Relaxed structures: Ba2LaTaO6

One point defect at a time was put into Ba2LaTaO6: O vacancy; Li interstitial. The perfect cell has 30 atoms. Its lattice was held, and the atoms relaxed.

A neutral O vacancy in Ba2LaTaO6 (R-3), 30-atom cell, relaxed in PBEsol:
29
Lattice="-6.122 0 0 3.061 -5.3018 0 0 0 14.655" pbc="T T T"
La -0.012 -0.002 0.01
Ba -0.016 -3.537 1.179
O -3.474 -3.359 1.291
O -1.515 -1.318 1.279
O -4.254 -0.632 1.297
Ta -3.074 -1.778 2.44
O -1.87 -2.895 3.586
O -4.642 -2.245 3.588
O -2.701 -0.191 3.606
Ba -0.01 -0.01 3.704
La 0.01 -3.554 4.881
Ba -3.006 -1.842 6.05
O -0.277 -1.538 6.14
O 1.849 -4.205 6.178
Ta -0.017 -0.011 7.351
O -4.891 -1.091 8.412
O -2.661 -3.704 8.47
O -1.584 -0.42 8.501
Ba -0.002 -3.524 8.607
La -3.059 -1.771 9.774
Ba -3.062 -5.286 10.97
O -0.399 -5.112 11.061
O 1.578 -3.065 11.084
O -1.168 -2.386 11.059
Ta -0.006 -3.531 12.22
O 1.171 -4.671 13.362
O -1.585 -3.985 13.359
O 0.383 -1.945 13.372
Ba -3.073 -1.765 13.487

A neutral Li interstitial in Ba2LaTaO6 (R-3), 30-atom cell, relaxed in PBEsol:
31
Lattice="-6.122 0 0 3.061 -5.3018 0 0 0 14.655" pbc="T T T"
La -3.069 -5.273 0.011
Ba -0.022 -3.509 1.205
O -1.529 -1.279 1.204
O -3.479 -3.33 1.297
O -4.294 -0.602 1.359
Ta -3.035 -1.74 2.417
O -1.762 -2.853 3.507
Ba -2.972 -5.233 3.625
O -2.612 -0.116 3.566
O -4.51 -2.199 3.665
La 0.075 -3.471 4.888
Ba -2.888 -1.493 5.838
O -0.313 -1.396 5.85
O -1.459 -4.627 6.312
O 1.815 -4.211 6.344
Ta 0.069 -0.156 7.298
Li -4.065 -3.094 7.682
O -4.743 -1.445 8.118
O -1.402 -0.959 8.412
O -2.855 -3.962 8.697
Ba -0.35 -3.496 8.8
La -3.133 -1.699 9.88
O -0.523 -5.055 11.027
O 1.398 -3.005 10.963
Ba 2.916 -5.248 11.075
O -1.365 -2.379 11.211
Ta -0.043 -3.487 12.262
O 1.238 -4.664 13.241
O 0.409 -1.918 13.366
O -1.531 -3.991 13.472
Ba -3.058 -1.747 13.55
